Relaxed structures: Ag7Al

In Ag7Al, every Al atom was replaced by Ga or In. Each began in the structure of Ag7Al, and the atoms and the lattice relaxed within its symmetry.

Ag7Al (Fmmm), relaxed in OFR2 (VASP):
{"group": "Fmmm", "cell": {"a": 5.739, "b": 8.081, "c": 11.416}, "sites": [["Ag", "4a", 0, 0, 0], ["Ag", "8i", 0, 0, 0.2553], ["Ag", "16j", 0.25, 0.25, 0.1232], ["Al", "4b", 0, 0, 0.5]]}

Ag7Ga (Fmmm), relaxed in PBEsol (our DFT code):
{"group": "Fmmm", "cell": {"a": 5.724, "b": 8.1, "c": 11.402}, "sites": [["Ag", "4a", 0, 0, 0], ["Ag", "8i", 0, 0, 0.2531], ["Ag", "16j", 0.25, 0.25, 0.124], ["Ga", "4b", 0, 0, 0.5]]}

Ag7Ga (Fmmm), relaxed in OFR2 (VASP):
{"group": "Fmmm", "cell": {"a": 5.74, "b": 8.103, "c": 11.432}, "sites": [["Ag", "4a", 0, 0, 0], ["Ag", "8i", 0, 0, 0.2535], ["Ag", "16j", 0.25, 0.25, 0.1239], ["Ga", "4b", 0, 0, 0.5]]}

Ag7Ga (Fmmm), relaxed in HSE06 (our DFT code):
{"group": "Fmmm", "cell": {"a": 5.786, "b": 8.256, "c": 11.701}, "sites": [["Ag", "4a", 0, 0, 0], ["Ag", "8i", 0, 0, 0.2539], ["Ag", "16j", 0.25, 0.25, 0.1238], ["Ga", "4b", 0, 0, 0.5]]}

Ag7In (Fmmm), relaxed in PBEsol (our DFT code):
{"group": "Fmmm", "cell": {"a": 5.814, "b": 8.161, "c": 11.589}, "sites": [["Ag", "4a", 0, 0, 0], ["Ag", "8i", 0, 0, 0.2486], ["Ag", "16j", 0.25, 0.25, 0.1266], ["In", "4b", 0, 0, 0.5]]}

Ag7In (Fmmm), relaxed in OFR2 (VASP):
{"group": "Fmmm", "cell": {"a": 5.829, "b": 8.175, "c": 11.616}, "sites": [["Ag", "4a", 0, 0, 0], ["Ag", "8i", 0, 0, 0.2487], ["Ag", "16j", 0.25, 0.25, 0.1266], ["In", "4b", 0, 0, 0.5]]}

Ag7In (Fmmm), relaxed in HSE06 (our DFT code):
{"group": "Fmmm", "cell": {"a": 5.91, "b": 8.282, "c": 11.883}, "sites": [["Ag", "4a", 0, 0, 0], ["Ag", "8i", 0, 0, 0.2497], ["Ag", "16j", 0.25, 0.25, 0.1266], ["In", "4b", 0, 0, 0.5]]}

Ag7In (Fmmm), held on the lattice of Ag7Al, relaxed in r2SCAN (our DFT code):
{"group": "Fmmm", "cell": {"a": 5.788, "b": 8.154, "c": 11.514}, "sites": [["Ag", "4a", 0, 0, 0], ["Ag", "8i", 0, 0, 0.249], ["Ag", "16j", 0.25, 0.25, 0.1264], ["In", "4b", 0, 0, 0.5]]}

Ag7In (Fmmm), held on the lattice of Ag7Al, relaxed in PBEsol (our DFT code):
{"group": "Fmmm", "cell": {"a": 5.728, "b": 8.069, "c": 11.393}, "sites": [["Ag", "4a", 0, 0, 0], ["Ag", "8i", 0, 0, 0.2488], ["Ag", "16j", 0.25, 0.25, 0.1264], ["In", "4b", 0, 0, 0.5]]}

Ag7In (Fmmm), held on the lattice of Ag7Al, relaxed in OFR2 (VASP):
{"group": "Fmmm", "cell": {"a": 5.739, "b": 8.081, "c": 11.416}, "sites": [["Ag", "4a", 0, 0, 0], ["Ag", "8i", 0, 0, 0.2489], ["Ag", "16j", 0.25, 0.25, 0.1264], ["In", "4b", 0, 0, 0.5]]}

Ag7In (Fmmm), held on the lattice of Ag7Al, relaxed in HSE06 (our DFT code):
{"group": "Fmmm", "cell": {"a": 5.818, "b": 8.17, "c": 11.677}, "sites": [["Ag", "4a", 0, 0, 0], ["Ag", "8i", 0, 0, 0.2496], ["Ag", "16j", 0.25, 0.25, 0.1264], ["In", "4b", 0, 0, 0.5]]}
